Relaxed structures: WMo3S4Se2Te2

In WMo3S4Se2Te2, every Mo atom was replaced by V, Zr or Nb. Each began in the structure of WMo3S4Se2Te2, and the atoms and the lattice relaxed within its symmetry.

WMo3S4Se2Te2 (P3m1), relaxed in r2SCAN+D3(BJ) (VASP):
{"group": "P3m1", "cell": {"a": 3.284, "c": 51.918}, "sites": [["Mo", "1a", 0, 0, 0.2479], ["Mo", "1a", 0, 0, 0.7481], ["Mo", "1b", "1/3", "2/3", 0.119], ["Mo", "1b", "1/3", "2/3", 0.3687], ["Mo", "1b", "1/3", "2/3", 0.6195], ["Mo", "1b", "1/3", "2/3", 0.8768], ["S", "1b", "1/3", "2/3", 0.0273], ["S", "1b", "1/3", "2/3", 0.2187], ["S", "1b", "1/3", "2/3", 0.2772], ["S", "1b", "1/3", "2/3", 0.4689], ["S", "1b", "1/3", "2/3", 0.5276], ["S", "1b", "1/3", "2/3", 0.7189], ["S", "1b", "1/3", "2/3", 0.7774], ["S", "1b", "1/3", "2/3", 0.9686], ["Se", "1a", 0, 0, 0.0873], ["Se", "1a", 0, 0, 0.337], ["Se", "1a", 0, 0, 0.5877], ["Se", "1a", 0, 0, 0.9086], ["Te", "1a", 0, 0, 0.1558], ["Te", "1a", 0, 0, 0.4055], ["Te", "1a", 0, 0, 0.6563], ["Te", "1a", 0, 0, 0.8401], ["W", "1a", 0, 0, 0.4983], ["W", "1a", 0, 0, 0.998]]}

WMo3S4Se2Te2 (P3m1), relaxed in rev-vdW-DF2 (VASP):
{"group": "P3m1", "cell": {"a": 3.286, "c": 51.899}, "sites": [["Mo", "1a", 0, 0, 0.2479], ["Mo", "1a", 0, 0, 0.7481], ["Mo", "1b", "1/3", "2/3", 0.1192], ["Mo", "1b", "1/3", "2/3", 0.3688], ["Mo", "1b", "1/3", "2/3", 0.6196], ["Mo", "1b", "1/3", "2/3", 0.8766], ["S", "1b", "1/3", "2/3", 0.0276], ["S", "1b", "1/3", "2/3", 0.2184], ["S", "1b", "1/3", "2/3", 0.2774], ["S", "1b", "1/3", "2/3", 0.4685], ["S", "1b", "1/3", "2/3", 0.5278], ["S", "1b", "1/3", "2/3", 0.7186], ["S", "1b", "1/3", "2/3", 0.7776], ["S", "1b", "1/3", "2/3", 0.9683], ["Se", "1a", 0, 0, 0.0871], ["Se", "1a", 0, 0, 0.3366], ["Se", "1a", 0, 0, 0.5875], ["Se", "1a", 0, 0, 0.9088], ["Te", "1a", 0, 0, 0.1564], ["Te", "1a", 0, 0, 0.406], ["Te", "1a", 0, 0, 0.6568], ["Te", "1a", 0, 0, 0.8394], ["W", "1a", 0, 0, 0.4982], ["W", "1a", 0, 0, 0.998]]}

WV3S4Se2Te2 (P3m1), spin-polarized, relaxed in rev-vdW-DF2 (VASP):
{"group": "P3m1", "cell": {"a": 3.278, "c": 50.867}, "sites": [["S", "1b", "1/3", "2/3", 0.0284], ["S", "1b", "1/3", "2/3", 0.2193], ["S", "1b", "1/3", "2/3", 0.2762], ["S", "1b", "1/3", "2/3", 0.4682], ["S", "1b", "1/3", "2/3", 0.5288], ["S", "1b", "1/3", "2/3", 0.72], ["S", "1b", "1/3", "2/3", 0.777], ["S", "1b", "1/3", "2/3", 0.9678], ["Se", "1a", 0, 0, 0.0888], ["Se", "1a", 0, 0, 0.3352], ["Se", "1a", 0, 0, 0.5894], ["Se", "1a", 0, 0, 0.9075], ["Te", "1a", 0, 0, 0.1573], ["Te", "1a", 0, 0, 0.4033], ["Te", "1a", 0, 0, 0.658], ["Te", "1a", 0, 0, 0.8389], ["V", "1a", 0, 0, 0.2478], ["V", "1a", 0, 0, 0.7485], ["V", "1b", "1/3", "2/3", 0.1194], ["V", "1b", "1/3", "2/3", 0.3657], ["V", "1b", "1/3", "2/3", 0.62], ["V", "1b", "1/3", "2/3", 0.8769], ["W", "1a", 0, 0, 0.4985], ["W", "1a", 0, 0, 0.9981]]}

WZr3S4Se2Te2 (P3m1), relaxed in rev-vdW-DF2 (VASP):
{"group": "P3m1", "cell": {"a": 3.498, "c": 52.542}, "sites": [["S", "1b", "1/3", "2/3", 0.0266], ["S", "1b", "1/3", "2/3", 0.218], ["S", "1b", "1/3", "2/3", 0.2786], ["S", "1b", "1/3", "2/3", 0.4698], ["S", "1b", "1/3", "2/3", 0.526], ["S", "1b", "1/3", "2/3", 0.7181], ["S", "1b", "1/3", "2/3", 0.7788], ["S", "1b", "1/3", "2/3", 0.9704], ["Se", "1a", 0, 0, 0.0846], ["Se", "1a", 0, 0, 0.335], ["Se", "1a", 0, 0, 0.5844], ["Se", "1a", 0, 0, 0.9124], ["Te", "1a", 0, 0, 0.1578], ["Te", "1a", 0, 0, 0.4079], ["Te", "1a", 0, 0, 0.6575], ["Te", "1a", 0, 0, 0.8392], ["W", "1a", 0, 0, 0.4979], ["W", "1a", 0, 0, 0.9985], ["Zr", "1a", 0, 0, 0.2484], ["Zr", "1a", 0, 0, 0.7484], ["Zr", "1b", "1/3", "2/3", 0.1169], ["Zr", "1b", "1/3", "2/3", 0.3671], ["Zr", "1b", "1/3", "2/3", 0.6166], ["Zr", "1b", "1/3", "2/3", 0.8801]]}

WNb3S4Se2Te2 (P3m1), relaxed in rev-vdW-DF2 (VASP):
{"group": "P3m1", "cell": {"a": 3.374, "c": 51.687}, "sites": [["Nb", "1a", 0, 0, 0.2481], ["Nb", "1a", 0, 0, 0.7483], ["Nb", "1b", "1/3", "2/3", 0.1189], ["Nb", "1b", "1/3", "2/3", 0.3672], ["Nb", "1b", "1/3", "2/3", 0.6188], ["Nb", "1b", "1/3", "2/3", 0.8777], ["S", "1b", "1/3", "2/3", 0.0275], ["S", "1b", "1/3", "2/3", 0.2181], ["S", "1b", "1/3", "2/3", 0.278], ["S", "1b", "1/3", "2/3", 0.469], ["S", "1b", "1/3", "2/3", 0.5275], ["S", "1b", "1/3", "2/3", 0.7183], ["S", "1b", "1/3", "2/3", 0.7783], ["S", "1b", "1/3", "2/3", 0.9691], ["Se", "1a", 0, 0, 0.0862], ["Se", "1a", 0, 0, 0.3348], ["Se", "1a", 0, 0, 0.5862], ["Se", "1a", 0, 0, 0.9104], ["Te", "1a", 0, 0, 0.1578], ["Te", "1a", 0, 0, 0.406], ["Te", "1a", 0, 0, 0.6577], ["Te", "1a", 0, 0, 0.8388], ["W", "1a", 0, 0, 0.4982], ["W", "1a", 0, 0, 0.9983]]}

WV3S4Se2Te2 (P3m1), held on the lattice of WMo3S4Se2Te2, spin-polarized, relaxed in r2SCAN+D3(BJ) (VASP):
{"group": "P3m1", "cell": {"a": 3.285, "c": 51.917}, "sites": [["S", "1b", "1/3", "2/3", 0.0275], ["S", "1b", "1/3", "2/3", 0.2201], ["S", "1b", "1/3", "2/3", 0.276], ["S", "1b", "1/3", "2/3", 0.4689], ["S", "1b", "1/3", "2/3", 0.5277], ["S", "1b", "1/3", "2/3", 0.7202], ["S", "1b", "1/3", "2/3", 0.7761], ["S", "1b", "1/3", "2/3", 0.9688], ["Se", "1a", 0, 0, 0.0896], ["Se", "1a", 0, 0, 0.3371], ["Se", "1a", 0, 0, 0.5896], ["Se", "1a", 0, 0, 0.9068], ["Te", "1a", 0, 0, 0.156], ["Te", "1a", 0, 0, 0.4032], ["Te", "1a", 0, 0, 0.6559], ["Te", "1a", 0, 0, 0.8405], ["V", "1a", 0, 0, 0.2481], ["V", "1a", 0, 0, 0.7481], ["V", "1b", "1/3", "2/3", 0.1194], ["V", "1b", "1/3", "2/3", 0.3669], ["V", "1b", "1/3", "2/3", 0.6194], ["V", "1b", "1/3", "2/3", 0.877], ["W", "1a", 0, 0, 0.4983], ["W", "1a", 0, 0, 0.9981]]}

WV3S4Se2Te2 (P3m1), held on the lattice of WMo3S4Se2Te2, spin-polarized, relaxed in rev-vdW-DF2 (VASP):
{"group": "P3m1", "cell": {"a": 3.287, "c": 51.883}, "sites": [["S", "1b", "1/3", "2/3", 0.0277], ["S", "1b", "1/3", "2/3", 0.2201], ["S", "1b", "1/3", "2/3", 0.276], ["S", "1b", "1/3", "2/3", 0.469], ["S", "1b", "1/3", "2/3", 0.5284], ["S", "1b", "1/3", "2/3", 0.7203], ["S", "1b", "1/3", "2/3", 0.7762], ["S", "1b", "1/3", "2/3", 0.9683], ["Se", "1a", 0, 0, 0.0897], ["Se", "1a", 0, 0, 0.3358], ["Se", "1a", 0, 0, 0.5901], ["Se", "1a", 0, 0, 0.9065], ["Te", "1a", 0, 0, 0.157], ["Te", "1a", 0, 0, 0.4026], ["Te", "1a", 0, 0, 0.6574], ["Te", "1a", 0, 0, 0.8392], ["V", "1a", 0, 0, 0.248], ["V", "1a", 0, 0, 0.7482], ["V", "1b", "1/3", "2/3", 0.1198], ["V", "1b", "1/3", "2/3", 0.3657], ["V", "1b", "1/3", "2/3", 0.6202], ["V", "1b", "1/3", "2/3", 0.8764], ["W", "1a", 0, 0, 0.4987], ["W", "1a", 0, 0, 0.998]]}
